Relaxed structures: GeSc2TiO6

Biaxial strain was applied to GeSc2TiO6 in the (0001) plane. Positive strain is tensile. Indices refer to the conventional cell of the ordered crystal (R3). The atoms and the rest of the lattice relaxed, so that the only stress is the imposed one.

GeSc2TiO6 (R3), relaxed in LDA (Quantum ESPRESSO):
{"group": "R3", "cell": {"a": 5.236, "c": 14.335}, "sites": [["Ge", "3a", 0, 0, 0.4932], ["O", "9b", 0.011, 0.3421, 0.6254], ["O", "9b", 0.0559, 0.6883, 0.7795], ["Sc", "3a", 0, 0, 0.2212], ["Sc", "3a", 0, 0, 0.7105], ["Ti", "3a", 0, 0, 0.0145]]}

GeSc2TiO6 (R3), -1% biaxial strain in the (0001) plane, relaxed in LDA (Quantum ESPRESSO):
{"group": "R3", "cell": {"a": 5.184, "c": 14.534}, "sites": [["Ge", "3a", 0, 0, 0.5064], ["O", "9b", 0.0096, 0.3426, 0.7073], ["O", "9b", 0.0193, 0.7193, 0.8877], ["Sc", "3a", 0, 0, 0.2907], ["Sc", "3a", 0, 0, 0.7794], ["Ti", "3a", 0, 0, 0.9848]]}

GeSc2TiO6 (R3), +1% biaxial strain in the (0001) plane, relaxed in LDA (Quantum ESPRESSO):
{"group": "R3", "cell": {"a": 5.289, "c": 14.148}, "sites": [["Ge", "3a", 0, 0, 0.5073], ["O", "9b", 0.0047, 0.3254, 0.0418], ["O", "9b", 0.0235, 0.7255, 0.8868], ["Sc", "3a", 0, 0, 0.2883], ["Sc", "3a", 0, 0, 0.7783], ["Ti", "3a", 0, 0, 0.9862]]}

GeSc2TiO6 (R3), +2% biaxial strain in the (0001) plane, relaxed in LDA (Quantum ESPRESSO):
{"group": "R3", "cell": {"a": 5.341, "c": 13.97}, "sites": [["Ge", "3a", 0, 0, 0.508], ["O", "9b", 0.007, 0.3261, 0.0423], ["O", "9b", 0.025, 0.728, 0.8865], ["Sc", "3a", 0, 0, 0.2871], ["Sc", "3a", 0, 0, 0.7777], ["Ti", "3a", 0, 0, 0.9869]]}

GeSc2TiO6 (R3), +2% biaxial strain in the (0001) plane, other dimensions held, relaxed in LDA (Quantum ESPRESSO):
{"group": "R3", "cell": {"a": 5.341, "c": 14.336}, "sites": [["Ge", "3a", 0, 0, 0.5089], ["O", "9b", 0.002, 0.323, 0.0408], ["O", "9b", 0.0239, 0.7262, 0.8872], ["Sc", "3a", 0, 0, 0.2886], ["Sc", "3a", 0, 0, 0.7786], ["Ti", "3a", 0, 0, 0.9861]]}
